Crystal record: EuSc2O4 (Pnma)

The starting structure is that of BaTl2O4 (Pnma), with Ba replaced by Eu, and Tl replaced by Sc.

Method
VASP relaxed the atoms and the lattice in PBE+U, with PBE PAW potentials (O, Sc_sv, Eu), a 520 eV cutoff, Gaussian smearing of 0.05 eV, U = 6 eV on Eu f and 3×7×2 k-points along the computed cell's own vectors. The spins are collinear and spin–orbit coupling is left out, so no moment has an orbital part. An atom's moment is the part within a sphere round it, so the atoms' moments needn't add up to the cell's. In a test, a search of spin orders like the one below ended with antiparallel spins for three in four known antiferromagnets, and with parallel ones for seven in eight ferromagnets.

Computing times, on virtual CPUs of a shared server
Method | k-points | Work | Runs | Total CPU time
PBE+U (VASP) | 3×7×2 | 1 cell of 28 atoms, relaxed | 4 | 10 h
A total includes any relaxation, mostly from another method's geometry, and further runs for band edges, spin states, other properties or references, whose cells and meshes can differ.

The PBE+U formation energy is against the pure elements, each relaxed by the same method. It includes the fitted corrections of Wang et al. (2021) that the Materials Project uses: −0.687 eV for each O. In a test on known compounds, such values lay typically 0.05 eV per atom from measured enthalpies, and over 0.18 in one case of ten. It doesn't show whether the crystal is stable against other compounds.

Structure
The crystal is orthorhombic (Pnma). Its 28-atom cell in POSCAR format:
EuSc2O4
1.0
9.7615 0 0
0 3.2129 0
0 0 11.3818
O Sc Eu
16 8 4
Direct
0.5223 0.25 0.7835
0.5751 0.75 0.5736
0.6167 0.25 0.0208
0.707 0.25 0.3404
0.793 0.75 0.8404
0.8833 0.75 0.5208
0.9249 0.25 0.0736
0.9777 0.75 0.2835
0.0223 0.25 0.7165
0.0751 0.75 0.9264
0.1167 0.25 0.4792
0.207 0.25 0.1596
0.293 0.75 0.6596
0.3833 0.75 0.9792
0.4249 0.25 0.4264
0.4777 0.75 0.2165
0.5786 0.75 0.8934
0.5696 0.75 0.3897
0.9304 0.25 0.8897
0.9214 0.25 0.3934
0.0786 0.75 0.6066
0.0696 0.75 0.1103
0.4304 0.25 0.6103
0.4214 0.25 0.1066
0.7445 0.75 0.153
0.7555 0.25 0.653
0.2445 0.75 0.347
0.2555 0.25 0.847

Spin moments in μB, in the same order of atoms:
PBE+U: −0.01 −0.02 −0.02 −0.02 −0.02 −0.02 −0.02 −0.01 −0.01 −0.02 −0.02 −0.02 −0.02 −0.02 −0.02 −0.01 0.01 0.02 0.02 0.01 0.01 0.02 0.02 0.01 6.72 6.72 6.72 6.72

Results
Property | Method and value
Net spin moment of the 28-atom cell | PBE+U gives 28.00 μB
Formation energy | PBE+U gives −3.733 eV/atom
Volume | PBE+U gives 12.75 Å³ per atom

In PBE+U the state given has parallel spins, and a gap at the computed k-points. Its spins started with sizes of 7 μB on Eu. The crystal was first relaxed from a start with parallel spins, and two other patterns of signs were then tried at that geometry. The first state is the one given. The nearest other had antiparallel spins that cancel, and lay within 1 meV per atom of Eu of it, above or below. So small a difference leaves the true order open. The relaxation kept the symmetry of the atoms and their starting spins. Any distortions of under 0.02 Å were then averaged out.